Relaxed structures: WO3

A uniaxial stress strained WO3 along [111]. Positive strain is tensile. The atoms and the rest of the lattice relaxed, so that the only stress is the imposed one.

WO3 (Pm-3m), relaxed in PBE (GPAW):
{"group": "Pm-3m", "cell": {"a": 3.827}, "sites": [["O", "3d", 0, 0, 0.5], ["W", "1a", 0, 0, 0]]}

WO3 (Pm-3m), -2.4% uniaxial strain along [111], relaxed in PBE (GPAW):
{"group": "R-3m", "cell": {"a": 5.461, "c": 6.47}, "sites": [["O", "9d", 0, 0.5, 0.5], ["W", "3a", 0, 0, 0]]}

WO3 (Pm-3m), -2.4% uniaxial strain along [111], relaxed in PBEsol (VASP):
{"group": "R-3m", "cell": {"a": 5.434, "c": 6.438}, "sites": [["O", "9d", 0, 0.5, 0.5], ["W", "3a", 0, 0, 0]]}

WO3 (Pm-3m), -2.4% uniaxial strain along [111], relaxed in r2SCAN (VASP):
{"group": "R-3m", "cell": {"a": 5.433, "c": 6.437}, "sites": [["O", "9d", 0, 0.5, 0.5], ["W", "3a", 0, 0, 0]]}

WO3 (Pm-3m), -1.2% uniaxial strain along [111], relaxed in PBE (GPAW):
{"group": "R-3m", "cell": {"a": 5.437, "c": 6.55}, "sites": [["O", "9d", 0, 0.5, 0.5], ["W", "3a", 0, 0, 0]]}

WO3 (Pm-3m), -1.2% uniaxial strain along [111], relaxed in PBEsol (VASP):
{"group": "R-3m", "cell": {"a": 5.41, "c": 6.517}, "sites": [["O", "9d", 0, 0.5, 0.5], ["W", "3a", 0, 0, 0]]}

WO3 (Pm-3m), -1.2% uniaxial strain along [111], relaxed in r2SCAN (VASP):
{"group": "R-3m", "cell": {"a": 5.409, "c": 6.516}, "sites": [["O", "9d", 0, 0.5, 0.5], ["W", "3a", 0, 0, 0]]}

WO3 (Pm-3m), +1.2% uniaxial strain along [111], relaxed in PBE (GPAW):
{"group": "R-3m", "cell": {"a": 5.389, "c": 6.709}, "sites": [["O", "9d", 0, 0.5, 0.5], ["W", "3a", 0, 0, 0]]}

WO3 (Pm-3m), +1.2% uniaxial strain along [111], relaxed in PBEsol (VASP):
{"group": "R-3m", "cell": {"a": 5.362, "c": 6.675}, "sites": [["O", "9d", 0, 0.5, 0.5], ["W", "3a", 0, 0, 0]]}

WO3 (Pm-3m), +1.2% uniaxial strain along [111], relaxed in r2SCAN (VASP):
{"group": "R-3m", "cell": {"a": 5.361, "c": 6.674}, "sites": [["O", "9d", 0, 0.5, 0.5], ["W", "3a", 0, 0, 0]]}

WO3 (Pm-3m), +2.4% uniaxial strain along [111], relaxed in PBE (GPAW):
{"group": "R-3m", "cell": {"a": 5.366, "c": 6.788}, "sites": [["O", "9d", 0, 0.5, 0.5], ["W", "3a", 0, 0, 0]]}

WO3 (Pm-3m), +2.4% uniaxial strain along [111], relaxed in PBEsol (VASP):
{"group": "R-3m", "cell": {"a": 5.338, "c": 6.754}, "sites": [["O", "9d", 0, 0.5, 0.5], ["W", "3a", 0, 0, 0]]}

WO3 (Pm-3m), +2.4% uniaxial strain along [111], relaxed in r2SCAN (VASP):
{"group": "R-3m", "cell": {"a": 5.338, "c": 6.754}, "sites": [["O", "9d", 0, 0.5, 0.5], ["W", "3a", 0, 0, 0]]}

WO3 (Pm-3m), +2.4% uniaxial strain along [111], other dimensions held, relaxed in PBE (GPAW):
{"group": "R-3m", "cell": {"a": 5.413, "c": 6.788}, "sites": [["O", "9d", 0, 0.5, 0.5], ["W", "3a", 0, 0, 0]]}

WO3 (Pm-3m), +2.4% uniaxial strain along [111], other dimensions held, relaxed in PBEsol (VASP):
{"group": "R-3m", "cell": {"a": 5.386, "c": 6.754}, "sites": [["O", "9d", 0, 0.5, 0.5], ["W", "3a", 0, 0, 0]]}

WO3 (Pm-3m), +2.4% uniaxial strain along [111], other dimensions held, relaxed in r2SCAN (VASP):
{"group": "R-3m", "cell": {"a": 5.385, "c": 6.754}, "sites": [["O", "9d", 0, 0.5, 0.5], ["W", "3a", 0, 0, 0]]}
